Relaxed structures: Na2SO

Biaxial strain was applied to Na2SO in the (0001) plane. Positive strain is tensile. Indices refer to the conventional cell of the ordered crystal (P31m). The atoms and the rest of the lattice relaxed, so that the only stress is the imposed one.

Na2SO (P31m), -2% biaxial strain in the (0001) plane, relaxed in PBE (VASP):
{"group": "P31m", "cell": {"a": 7.032, "c": 4.891}, "sites": [["Na", "3c", 0, 0.2794, 0.9898], ["Na", "3c", 0, 0.5936, 0.4471], ["O", "1a", 0, 0, 0.7546], ["O", "2b", "1/3", "2/3", 0.1835], ["S", "1a", 0, 0, 0.4111], ["S", "2b", "1/3", "2/3", 0.8282]]}

Na2SO (P31m), -1% biaxial strain in the (0001) plane, relaxed in PBE (VASP):
{"group": "P31m", "cell": {"a": 7.104, "c": 4.865}, "sites": [["Na", "3c", 0, 0.279, 0.9864], ["Na", "3c", 0, 0.5944, 0.4469], ["O", "1a", 0, 0, 0.7541], ["O", "2b", "1/3", "2/3", 0.1879], ["S", "1a", 0, 0, 0.4084], ["S", "2b", "1/3", "2/3", 0.831]]}

Na2SO (P31m), +1% biaxial strain in the (0001) plane, relaxed in PBE (VASP):
{"group": "P31m", "cell": {"a": 7.247, "c": 4.819}, "sites": [["Na", "3c", 0, 0.2777, 0.9782], ["Na", "3c", 0, 0.5947, 0.4461], ["O", "1a", 0, 0, 0.7522], ["O", "2b", "1/3", "2/3", 0.1979], ["S", "1a", 0, 0, 0.4024], ["S", "2b", "1/3", "2/3", 0.8383]]}

Na2SO (P31m), +2% biaxial strain in the (0001) plane, relaxed in PBE (VASP):
{"group": "P31m", "cell": {"a": 7.319, "c": 4.8}, "sites": [["Na", "3c", 0, 0.2767, 0.9738], ["Na", "3c", 0, 0.5944, 0.4454], ["O", "1a", 0, 0, 0.7506], ["O", "2b", "1/3", "2/3", 0.2034], ["S", "1a", 0, 0, 0.3991], ["S", "2b", "1/3", "2/3", 0.8428]]}

Na2SO (P31m), +2% biaxial strain in the (0001) plane, other dimensions held, relaxed in PBE (VASP):
{"group": "P31m", "cell": {"a": 7.319, "c": 4.841}, "sites": [["Na", "3c", 0, 0.2762, 0.9737], ["Na", "3c", 0, 0.5939, 0.4457], ["O", "1a", 0, 0, 0.7489], ["O", "2b", "1/3", "2/3", 0.2021], ["S", "1a", 0, 0, 0.4001], ["S", "2b", "1/3", "2/3", 0.8442]]}
